Relaxed structures: CdP2

The amount of Fe in CdP2 was varied, by putting it in place of one Cd atom in cells of 24 and 12 atoms. In each cell the atoms and the lattice relaxed.

Fe substituting for Cd in CdP2 (Pna21), 12.5% Fe, spin-polarized, relaxed in HSE06:
24
Lattice="-0.0189 5.41 5.1834 0.0038 -5.4038 5.1769 9.8796 -0.0207 -0.0145" pbc="T T T"
P 3.654 0.256 0.774
P 0.033 -1.455 1.741
P 4.85 -1.248 1.784
Cd 8.406 0.491 2.571
Cd 3.376 2.149 2.585
P 1.214 -2.372 3.381
P 6.117 -0.357 3.351
P 1.172 3.122 3.479
P 4.952 -4.22 4.415
P 0.109 -3.932 4.427
P 5 1.194 4.37
P 0.055 1.513 4.42
Cd 6.441 -2.204 5.165
Cd 1.495 -0.524 5.178
Cd 6.426 3.223 5.166
Fe 1.452 4.935 5.164
P 8.726 -3.042 5.976
P 3.765 0.302 5.957
P 8.692 2.386 5.98
P 9.821 -1.475 7
P 4.877 -1.244 6.984
Cd 3.423 2.136 7.748
Cd 8.359 0.538 7.774
P 6.093 -0.329 8.573

Fe substituting for Cd in CdP2 (Pna21), 12.5% Fe, spin-polarized, relaxed in PBEsol:
24
Lattice="-0.0076 5.3273 5.1126 0.0082 -5.3388 5.1246 9.7402 -0.0143 0.0005" pbc="T T T"
P 3.503 0.235 0.788
P 0.127 -1.398 1.636
P 4.752 -1.265 1.756
Cd 8.316 0.476 2.532
Cd 3.291 2.123 2.578
P 1.22 -2.333 3.346
P 6.061 -0.385 3.295
P 1.165 3.167 3.513
P 4.951 1.183 4.303
P 4.844 -4.162 4.401
P 0.159 -3.944 4.388
P 0.065 1.478 4.358
Cd 6.369 -2.194 5.102
Cd 1.485 -0.523 5.115
Cd 6.353 3.175 5.103
Fe 1.43 4.889 5.107
P 8.617 -3.014 5.925
P 3.718 0.28 5.886
P 8.566 2.353 5.937
P 9.693 -1.426 6.939
P 4.824 -1.273 6.908
Cd 8.238 0.547 7.703
Cd 3.377 2.065 7.655
P 6.025 -0.339 8.499

Fe substituting for Cd in CdP2 (Pna21), 12.5% Fe, spin-polarized, relaxed in r2SCAN:
24
Lattice="-0.0214 5.3911 5.1659 0.0037 -5.3882 5.1628 9.8504 -0.0228 -0.0169" pbc="T T T"
P 3.599 0.233 0.769
P 0.07 -1.43 1.702
P 4.818 -1.264 1.773
Cd 8.391 0.485 2.555
Cd 3.341 2.133 2.581
P 6.106 -0.366 3.323
P 1.223 -2.366 3.369
P 1.171 3.15 3.507
P 4.994 1.187 4.347
P 4.92 -4.211 4.413
P 0.129 -3.938 4.422
P 0.058 1.508 4.41
Cd 6.426 -2.203 5.142
Cd 6.409 3.215 5.145
Cd 1.492 -0.527 5.16
Fe 1.437 4.936 5.154
P 3.756 0.284 5.929
P 8.707 -3.031 5.959
P 8.661 2.383 5.963
P 9.791 -1.457 6.985
P 4.863 -1.26 6.964
Cd 8.323 0.547 7.748
Cd 3.402 2.102 7.715
P 6.073 -0.327 8.552

Fe substituting for Cd in CdP2 (Pna21), 12.5% Fe, spin-polarized, relaxed in r2SCAN+rVV10:
24
Lattice="-0.0219 5.3659 5.1377 0.0047 -5.3632 5.1349 9.8257 -0.0241 -0.0164" pbc="T T T"
P 3.588 0.227 0.767
P 0.073 -1.414 1.691
P 4.805 -1.27 1.765
Cd 8.366 0.483 2.541
Cd 3.324 2.117 2.565
P 1.222 -2.355 3.349
P 6.095 -0.365 3.303
P 1.171 3.138 3.489
P 4.983 1.188 4.322
P 4.907 -4.185 4.393
P 0.13 -3.927 4.4
P 0.059 1.495 4.387
Cd 6.418 -2.191 5.114
Cd 1.493 -0.527 5.131
Cd 6.399 3.2 5.117
Fe 1.439 4.915 5.124
P 8.683 -3.017 5.927
P 3.746 0.278 5.895
P 8.637 2.374 5.931
P 9.766 -1.443 6.949
P 4.851 -1.265 6.929
Cd 8.295 0.549 7.707
Cd 3.385 2.083 7.672
P 6.06 -0.325 8.507

Fe substituting for Cd in CdP2 (Pna21), 25% Fe, spin-polarized, relaxed in HSE06:
12
Lattice="0.0164 -0.0067 -5.1521 0.0264 -5.3687 -0.007 -9.8183 0.0475 0.0315" pbc="T T T"
P -6.133 -5.109 -4.382
P -1.109 -2.981 -4.332
P -9.753 -1.366 -3.369
P -4.977 -1.241 -3.356
Cd -1.432 -4.845 -2.564
Cd -6.441 -3.24 -2.583
P -3.743 -0.325 -1.785
P -8.59 -2.215 -1.671
P -4.871 -4.175 -0.77
P -9.683 -3.835 -0.701
Cd -3.404 -2.169 -0.001
Fe -8.351 -0.412 0.012

Fe substituting for Cd in CdP2 (Pna21), 25% Fe, spin-polarized, relaxed in PBEsol:
12
Lattice="0.0027 0.012 -5.0766 0.0232 -5.2821 0.0125 -9.6134 0.0419 0.0053" pbc="T T T"
P -6.109 -5.049 -4.308
P -1.086 -2.918 -4.243
P -9.46 -1.283 -3.421
P -4.91 -1.264 -3.333
Cd -1.39 -4.754 -2.515
Cd -6.373 -3.205 -2.529
P -3.659 -0.344 -1.782
P -8.411 -2.072 -1.591
P -4.805 -4.117 -0.746
P -9.429 -3.816 -0.694
Cd -3.315 -2.152 -0.023
Fe -8.194 -0.365 -0.009

Fe substituting for Cd in CdP2 (Pna21), 25% Fe, spin-polarized, relaxed in r2SCAN:
12
Lattice="0.0198 -0.0018 -5.1262 0.0319 -5.3442 -0.0018 -9.7694 0.0576 0.0379" pbc="T T T"
P -6.129 -5.108 -4.361
P -1.089 -2.953 -4.299
P -9.66 -1.316 -3.371
P -4.962 -1.257 -3.342
Cd -6.437 -3.239 -2.562
Cd -1.411 -4.816 -2.549
P -3.719 -0.326 -1.784
P -8.529 -2.149 -1.618
P -4.853 -4.163 -0.759
P -9.608 -3.811 -0.676
Cd -3.378 -2.162 -0.005
Fe -8.318 -0.37 0.026

Fe substituting for Cd in CdP2 (Pna21), 25% Fe, spin-polarized, relaxed in r2SCAN+rVV10:
12
Lattice="0.0187 -0.0011 -5.099 0.0326 -5.3195 -0.0012 -9.7444 0.0587 0.0357" pbc="T T T"
P -6.114 -5.089 -4.337
P -1.088 -2.936 -4.275
P -9.633 -1.298 -3.356
P -4.95 -1.262 -3.323
Cd -6.432 -3.232 -2.55
Cd -1.414 -4.791 -2.534
P -3.708 -0.324 -1.776
P -8.506 -2.132 -1.611
P -4.841 -4.137 -0.753
P -9.583 -3.796 -0.675
Cd -3.361 -2.15 -0.007
Fe -8.292 -0.364 0.022
